Relaxed structures: HgCN2

In HgCN2, one Hg atom in 8 was replaced by Cu, Ga or Au. All runs used one cell of 32 atoms, in which the atoms and the lattice relaxed.

HgCN2 (P21/c), relaxed in r2SCAN+rVV10:
{"group": "P2_1/c", "cell": {"a": 5.481, "b": 6.994, "c": 6.723, "beta": 111.15}, "sites": [["C", "4e", 0.4342, 0.6383, 0.7757], ["Hg", "4e", 0.0074, 0.1141, 0.2555], ["N", "4e", 0.1838, 0.6382, 0.7074], ["N", "4e", 0.3342, 0.1361, 0.6683]]}

Au substituting for Hg in HgCN2 (P21/c), 1 in 8, spin-polarized, relaxed in r2SCAN+rVV10:
32
Lattice="-2.7812 -0.0989 -6.2464 5.6269 7.069 0.1406 5.4615 -6.9422 0.0059" pbc="T T T"
N 4.186 -2.517 -5.164
N 3.29 0.981 -4.92
N 3.145 -6.031 -4.822
Hg 2.042 -4.282 -4.811
N 1.003 -2.513 -4.842
C 5.324 -2.474 -4.834
Hg 2.147 -0.779 -4.722
Hg 2.194 2.739 -4.727
Hg 7.695 -0.741 -4.486
C -1.093 0.909 -4.454
C 4.495 0.992 -4.496
C 5.373 4.536 -4.46
N 6.537 -2.465 -4.422
N 5.632 1.01 -4.152
N 4.208 4.505 -4.246
N 0.051 0.885 -4.14
N 2.756 -0.793 -2.177
C 3.884 -0.887 -1.824
N 8.241 -0.814 -1.772
N 1.761 2.47 -1.766
Hg 0.65 0.707 -1.637
Hg 6.187 -2.69 -1.542
C 9.395 -0.884 -1.51
Hg 6.138 0.877 -1.532
C 2.885 -4.462 -1.398
N 5.094 -0.941 -1.411
N 7.25 2.651 -1.44
C 2.946 2.377 -1.283
Au 6.212 4.326 -1.285
N 4.06 -4.509 -1.232
N 5.176 6.012 -1.216
N 4.05 2.255 -0.877

Au substituting for Hg in HgCN2 (P21/c), 1 in 8, spin-polarized, relaxed in rVV10 (doubtful):
32
Lattice="-2.7933 -0.1119 -6.3599 5.6598 7.1684 0.1526 5.4959 -7.0414 -0.0117" pbc="T T T"
N 4.215 -2.599 -5.313
N 3.345 0.953 -5.05
N 3.218 -6.16 -5.023
Hg 2.063 -4.393 -4.922
N 0.992 -2.597 -4.917
C 5.348 -2.557 -4.933
Hg 2.159 -0.833 -4.801
Hg 2.216 2.738 -4.783
Hg 7.761 -0.801 -4.605
C -1.068 0.877 -4.568
C 4.546 0.95 -4.586
N 6.546 -2.546 -4.453
C 5.394 4.543 -4.49
N 4.224 4.503 -4.251
N 0.071 0.842 -4.202
N 5.683 0.954 -4.209
N 2.781 -0.77 -2.246
N 8.277 -0.786 -1.897
C 3.905 -0.86 -1.848
N 1.79 2.52 -1.848
Hg 6.225 -2.7 -1.599
Hg 0.615 0.747 -1.637
N 7.328 2.742 -1.565
C 2.924 -4.467 -1.458
C 9.419 -0.862 -1.546
Hg 6.213 0.924 -1.543
N 5.104 -0.915 -1.378
C 2.963 2.43 -1.309
Au 6.235 4.426 -1.304
N 4.102 -4.506 -1.238
N 5.143 6.13 -1.124
N 4.06 2.313 -0.858
